Crystal record: CdSnO3 (C2/m)

The starting structure is that of Ga2O3 (C2/m), with Ga replaced by equal parts of Cd and Sn in one ordered arrangement.

PBEsol: plane-wave DFT (VASP), gave the structure
HSE06@PBE: hybrid DFT (GPAW), at the PBEsol geometry
MACE-MPA-0+D3(BJ): machine-learned potential, relaxed for itself

Computing times, on virtual CPUs of a shared server
Method | k-points | One run
PBEsol (VASP) | 8×4×8 | not given
LAK (VASP) | 8×4×8 | not given
HSE06@PBE (GPAW) | 4×3×4 | 16 min on 4 CPUs
MACE-MPA-0+D3(BJ) | n/a | under 1 s on 1 CPU
One run is the wall time to compute the 10-atom cell from scratch, at fixed geometry with those k-points, plus any analysis of its bands, orbitals and charges, which differs between methods.

A machine-learned potential finds that this structure, once disturbed, distorts and gains at least 8 meV per atom.

Band gap (eV): PBEsol gives 0.40, HSE06@PBE gives 2.03
Formation energy (eV/atom): PBEsol gives −1.423, MACE-MPA-0+D3(BJ) gives −1.573
Volume per atom (Å³): PBEsol gives 13.97, MACE-MPA-0+D3(BJ) gives 14.06
Bulk modulus (GPa): MACE-MPA-0+D3(BJ) gives 91
Harmonic-mean electron mass (m_e): PBEsol gives 0.123

In PBEsol the gap is nearly direct; the valence edge is mainly O p; the conduction edge is mainly Sn s, O s and Cd s.

A sample of this composition has been made, with a cell that fits Pnma (quoted by Lebedev, 2009).

At 0 K, MACE-MPA-0+D3(BJ) finds it unstable, with imaginary vibration at the zone centre (down to 99i cm⁻¹). In PBEsol another structure, of space group R-3, lies 99 meV/atom lower.

data_CdSnO3
_symmetry_space_group_name_H-M 'C2/m'
_symmetry_Int_Tables_number 12
_cell_length_a 13.934
_cell_length_b 3.29
_cell_length_c 6.318
_cell_angle_alpha 90
_cell_angle_beta 105.3
_cell_angle_gamma 90
loop_
_atom_site_label
_atom_site_fract_x
_atom_site_fract_y
_atom_site_fract_z
O1 0.5187 0 0.2755
O2 0.1817 0 0.5507
O3 0.1723 0 0.1154
Cd1 0.0822 0 0.7726
Sn1 0.6631 0 0.3077